Relaxed structures: Ti3Al

In Ti3Al, one Ti atom in 18 was replaced by Sc or W. All runs used one cell of 24 atoms, in which the atoms and the lattice relaxed.

Sc substituting for Ti in Ti3Al (P63/mmc), 1 in 18, relaxed in r2SCAN:
24
Lattice="-2.8912 5.0012 4.6534 -2.8912 -5.0012 4.6534 5.7793 0 4.6516" pbc="T T T"
Ti -1.504 -0.821 3.462
Ti 1.511 -0.831 3.462
Ti 0.01 1.683 3.487
Ti -1.43 -4.2 5.807
Al -2.916 -1.671 5.822
Sc -0.001 -1.69 5.816
Al 2.913 -1.671 5.81
Ti -1.494 0.882 5.812
Ti 1.492 0.882 5.82
Ti 4.307 0.857 5.816
Ti -2.893 3.308 5.837
Al -0.001 3.32 5.816
Ti 2.888 -3.299 8.142
Ti -4.32 -0.864 8.147
Al -2.898 1.651 8.126
Ti -0.013 1.683 8.145
Al 2.888 1.684 8.142
Ti 1.426 4.137 8.139
Al 0.005 -3.35 8.16
Ti -1.513 -0.831 8.17
Ti 1.501 -0.821 8.171
Ti -0.001 -1.693 10.448
Ti -1.463 0.801 10.479
Ti 1.47 0.857 10.468

Sc substituting for Ti in Ti3Al (P63/mmc), 1 in 18, relaxed in PBEsol:
24
Lattice="-2.8566 4.955 4.6279 -2.8566 -4.955 4.6279 5.7093 0 4.6255" pbc="T T T"
Ti -1.482 -0.814 3.44
Ti 1.485 -0.819 3.439
Ti 0.008 1.674 3.466
Ti -1.418 -4.169 5.777
Al -2.881 -1.656 5.79
Sc -0.002 -1.675 5.784
Al 2.878 -1.656 5.778
Ti 4.258 0.844 5.785
Ti -1.473 0.87 5.778
Ti 1.47 0.87 5.789
Ti -2.857 3.275 5.797
Al -0.002 3.29 5.784
Al 0.004 -3.315 8.115
Ti 2.853 -3.27 8.097
Ti -4.269 -0.85 8.102
Ti -1.488 -0.819 8.128
Ti 1.478 -0.814 8.127
Al -2.863 1.64 8.081
Ti -0.011 1.674 8.102
Al 2.853 1.668 8.097
Ti 1.41 4.105 8.094
Ti -0.003 -1.68 10.398
Ti -1.442 0.786 10.419
Ti 1.448 0.844 10.409

W substituting for Ti in Ti3Al (P63/mmc), 1 in 18, relaxed in r2SCAN:
24
Lattice="-2.9133 4.8954 4.6222 -2.9133 -4.8954 4.6222 5.8164 0 4.6157" pbc="T T T"
Ti -1.494 -0.893 3.483
Ti 1.488 -0.885 3.472
Ti -0.034 1.594 3.49
Ti -1.409 -3.971 5.777
Al -2.914 -1.639 5.783
Al 2.905 -1.639 5.767
W -0.004 -1.453 5.775
Ti -1.52 0.818 5.788
Ti 1.512 0.818 5.762
Ti 4.335 0.859 5.774
Ti -2.908 3.266 5.76
Al -0.004 3.277 5.775
Al -0.011 -3.261 8.078
Ti 2.904 -3.309 8.083
Ti -1.496 -0.885 8.078
Ti 1.485 -0.893 8.067
Ti -4.309 -0.846 8.09
Al -2.911 1.635 8.094
Ti 0.025 1.594 8.06
Al 2.904 1.613 8.083
Ti 1.387 4.049 8.082
Ti -0.014 -1.63 10.412
Ti -1.513 0.924 10.396
Ti 1.473 0.859 10.392

W substituting for Ti in Ti3Al (P63/mmc), 1 in 18, relaxed in PBEsol:
24
Lattice="-2.8817 4.8509 4.5983 -2.8817 -4.8509 4.5983 5.7541 0 4.5926" pbc="T T T"
Ti -1.476 -0.876 3.465
Ti 1.476 -0.868 3.453
Ti -0.028 1.572 3.468
Ti -1.396 -3.941 5.745
Al 2.876 -1.624 5.737
W -0.004 -1.443 5.746
Ti 1.488 0.812 5.736
Ti 4.291 0.846 5.741
Ti -2.878 3.241 5.737
Al -0.004 3.243 5.746
Al -2.883 -1.624 5.754
Ti -1.496 0.812 5.755
Ti 2.873 -3.28 8.042
Al -0.012 -3.232 8.036
Ti -1.484 -0.868 8.038
Ti 1.468 -0.876 8.026
Ti -4.274 -0.843 8.048
Ti 0.02 1.572 8.023
Al 2.873 1.602 8.042
Ti 1.384 4.008 8.041
Al -2.878 1.619 8.054
Ti 1.455 0.846 10.342
Ti -1.494 0.91 10.344
Ti -0.011 -1.61 10.352
